Relaxed structures: GaAl5Sb6

One point defect at a time was put into GaAl5Sb6: Ga-on-Al antisite (site 2 of 3); Sb-on-Ga antisite. The perfect cell has 48 atoms. Its lattice was held, and the atoms relaxed.

GaAl5Sb6 (R3), relaxed in HSE06:
{"group": "R3", "cell": {"a": 7.528, "c": 21.473}, "sites": [["Al", "3a", 0, 0, 0.0003], ["Al", "3a", 0, 0, 0.3334], ["Al", "9b", 0.0001, 0.3331, 0.5001], ["Ga", "3a", 0, 0, 0.667], ["Sb", "3a", 0, 0, 0.125], ["Sb", "3a", 0, 0, 0.4581], ["Sb", "3a", 0, 0, 0.7914], ["Sb", "9b", 0.0002, 0.3325, 0.6249]]}

GaAl5Sb6 (R3), relaxed in PBEsol:
{"group": "R3", "cell": {"a": 7.507, "c": 21.424}, "sites": [["Al", "3a", 0, 0, 0.0004], ["Al", "3a", 0, 0, 0.3333], ["Al", "9b", 0.0003, 0.333, 0.5001], ["Ga", "3a", 0, 0, 0.6671], ["Sb", "3a", 0, 0, 0.1251], ["Sb", "3a", 0, 0, 0.4579], ["Sb", "3a", 0, 0, 0.7912], ["Sb", "9b", 0.0004, 0.3318, 0.6249]]}

A neutral Ga-on-Al antisite (site 2 of 3) in GaAl5Sb6 (R3), 48-atom cell, relaxed in HSE06:
{"group": "R3", "cell": {"a": 15.056, "c": 21.473}, "sites": [["Al", "3a", 0, 0, 0.6666], ["Al", "9b", 0, 0.3335, 0.4999], ["Al", "9b", 0, 0.8335, 0.4999], ["Al", "9b", 0.0001, 0.8333, 0.8334], ["Al", "9b", 0.0002, 0.5, 0.6665], ["Al", "9b", 0.1666, 0.8332, 0.333], ["Al", "9b", 0.1666, 0.1665, 0.1665], ["Ga", "3a", 0, 0, 0.3331], ["Ga", "3a", 0, 0, 0.9995], ["Ga", "9b", 0.1668, 0.3336, 0.6664], ["Sb", "3a", 0, 0, 0.2087], ["Sb", "3a", 0, 0, 0.5419], ["Sb", "3a", 0, 0, 0.8752], ["Sb", "9b", 0, 0.8337, 0.3751], ["Sb", "9b", 0, 0.5, 0.2086], ["Sb", "9b", 0.0001, 0.5001, 0.875], ["Sb", "9b", 0.0002, 0.3338, 0.3751], ["Sb", "9b", 0.0005, 0.8332, 0.7085], ["Sb", "9b", 0.1666, 0.1661, 0.0416], ["Sb", "9b", 0.1667, 0.3334, 0.8752]]}

A neutral Ga-on-Al antisite (site 2 of 3) in GaAl5Sb6 (R3), 48-atom cell, relaxed in PBEsol:
{"group": "R3", "cell": {"a": 15.015, "c": 21.424}, "sites": [["Al", "3a", 0, 0, 0.6668], ["Al", "9b", 0.0001, 0.3336, 0.4999], ["Al", "9b", 0.0001, 0.8336, 0.4999], ["Al", "9b", 0.0001, 0.8332, 0.8334], ["Al", "9b", 0.0003, 0.5, 0.6666], ["Al", "9b", 0.1666, 0.1663, 0.1664], ["Al", "9b", 0.1666, 0.8332, 0.3329], ["Ga", "3a", 0, 0, 0.3331], ["Ga", "3a", 0, 0, 0.9994], ["Ga", "9b", 0.1669, 0.3338, 0.6663], ["Sb", "3a", 0, 0, 0.209], ["Sb", "3a", 0, 0, 0.5421], ["Sb", "3a", 0, 0, 0.8753], ["Sb", "9b", 0, 0.5, 0.2089], ["Sb", "9b", 0.0001, 0.834, 0.3751], ["Sb", "9b", 0.0001, 0.5001, 0.8748], ["Sb", "9b", 0.0003, 0.3342, 0.375], ["Sb", "9b", 0.001, 0.8331, 0.7085], ["Sb", "9b", 0.1665, 0.1656, 0.0415], ["Sb", "9b", 0.1667, 0.3335, 0.8753]]}

A neutral Ga-on-Al antisite (site 2 of 3) in GaAl5Sb6 (R3), 48-atom cell, relaxed in r2SCAN:
{"group": "R3", "cell": {"a": 15.064, "c": 21.514}, "sites": [["Al", "3a", 0, 0, 0.6666], ["Al", "9b", 0.0001, 0.3335, 0.4998], ["Al", "9b", 0.0001, 0.8336, 0.4999], ["Al", "9b", 0.0001, 0.8332, 0.8334], ["Al", "9b", 0.0003, 0.5, 0.6665], ["Al", "9b", 0.1666, 0.1663, 0.1664], ["Al", "9b", 0.1666, 0.8332, 0.3329], ["Ga", "3a", 0, 0, 0.3331], ["Ga", "3a", 0, 0, 0.9994], ["Ga", "9b", 0.1668, 0.3338, 0.6663], ["Sb", "3a", 0, 0, 0.2089], ["Sb", "3a", 0, 0, 0.542], ["Sb", "3a", 0, 0, 0.8753], ["Sb", "9b", 0, 0.8338, 0.3751], ["Sb", "9b", 0, 0.5, 0.2088], ["Sb", "9b", 0.0001, 0.5001, 0.8749], ["Sb", "9b", 0.0002, 0.334, 0.3751], ["Sb", "9b", 0.0008, 0.8332, 0.7086], ["Sb", "9b", 0.1665, 0.1658, 0.0416], ["Sb", "9b", 0.1667, 0.3334, 0.8753]]}

A neutral Sb-on-Ga antisite in GaAl5Sb6 (R3), 48-atom cell, relaxed in HSE06:
{"group": "R3", "cell": {"a": 15.056, "c": 21.473}, "sites": [["Al", "3a", 0, 0, 0.0001], ["Al", "3a", 0, 0, 0.6646], ["Al", "9b", 0, 0.8309, 0.1654], ["Al", "9b", 0.0002, 0.3334, 0.8332], ["Al", "9b", 0.0049, 0.502, 0.6655], ["Al", "9b", 0.1643, 0.6667, 0.1685], ["Al", "9b", 0.1661, 0.1659, 0.8328], ["Al", "9b", 0.1684, 0.3383, 0.3334], ["Ga", "9b", 0.0001, 0.4999, 0.3331], ["Sb", "3a", 0, 0, 0.1992], ["Sb", "3a", 0, 0, 0.3355], ["Sb", "3a", 0, 0, 0.5395], ["Sb", "3a", 0, 0, 0.8754], ["Sb", "9b", 0.0006, 0.5005, 0.5413], ["Sb", "9b", 0.0007, 0.3338, 0.7086], ["Sb", "9b", 0.0008, 0.4997, 0.876], ["Sb", "9b", 0.0023, 0.8365, 0.7081], ["Sb", "9b", 0.1485, 0.6668, 0.0457], ["Sb", "9b", 0.1666, 0.3344, 0.5423], ["Sb", "9b", 0.1671, 0.1649, 0.0412]]}

A neutral Sb-on-Ga antisite in GaAl5Sb6 (R3), 48-atom cell, relaxed in PBEsol:
{"group": "R3", "cell": {"a": 15.015, "c": 21.424}, "sites": [["Al", "3a", 0, 0, 0.0002], ["Al", "3a", 0, 0, 0.6644], ["Al", "9b", 0, 0.8307, 0.1653], ["Al", "9b", 0.0001, 0.3336, 0.4999], ["Al", "9b", 0.005, 0.5017, 0.6654], ["Al", "9b", 0.1643, 0.6668, 0.1687], ["Al", "9b", 0.1662, 0.1659, 0.8327], ["Al", "9b", 0.1682, 0.3385, 0.3333], ["Ga", "9b", 0.0002, 0.5002, 0.333], ["Sb", "3a", 0, 0, 0.199], ["Sb", "3a", 0, 0, 0.3355], ["Sb", "3a", 0, 0, 0.5394], ["Sb", "3a", 0, 0, 0.8754], ["Sb", "9b", 0.0007, 0.5006, 0.5413], ["Sb", "9b", 0.0009, 0.4995, 0.876], ["Sb", "9b", 0.0013, 0.3337, 0.7086], ["Sb", "9b", 0.0026, 0.8364, 0.708], ["Sb", "9b", 0.1485, 0.6668, 0.0458], ["Sb", "9b", 0.1666, 0.3344, 0.5426], ["Sb", "9b", 0.1674, 0.1649, 0.0411]]}

A neutral Sb-on-Ga antisite in GaAl5Sb6 (R3), 48-atom cell, relaxed in r2SCAN:
{"group": "R3", "cell": {"a": 15.064, "c": 21.514}, "sites": [["Al", "3a", 0, 0, 0.6645], ["Al", "3a", 0, 0, 0.9998], ["Al", "9b", 0.0002, 0.3334, 0.8332], ["Al", "9b", 0.0049, 0.502, 0.6654], ["Al", "9b", 0.1642, 0.6668, 0.1686], ["Al", "9b", 0.1643, 0.6667, 0.8318], ["Al", "9b", 0.1662, 0.166, 0.8327], ["Al", "9b", 0.1684, 0.3384, 0.3333], ["Ga", "9b", 0.0002, 0.5, 0.333], ["Sb", "3a", 0, 0, 0.1988], ["Sb", "3a", 0, 0, 0.3354], ["Sb", "3a", 0, 0, 0.5395], ["Sb", "3a", 0, 0, 0.8753], ["Sb", "9b", 0.0005, 0.5005, 0.5413], ["Sb", "9b", 0.0009, 0.3338, 0.7087], ["Sb", "9b", 0.0009, 0.4997, 0.8761], ["Sb", "9b", 0.0025, 0.8365, 0.7081], ["Sb", "9b", 0.1483, 0.6668, 0.046], ["Sb", "9b", 0.1665, 0.3344, 0.5426], ["Sb", "9b", 0.1672, 0.1648, 0.0411]]}
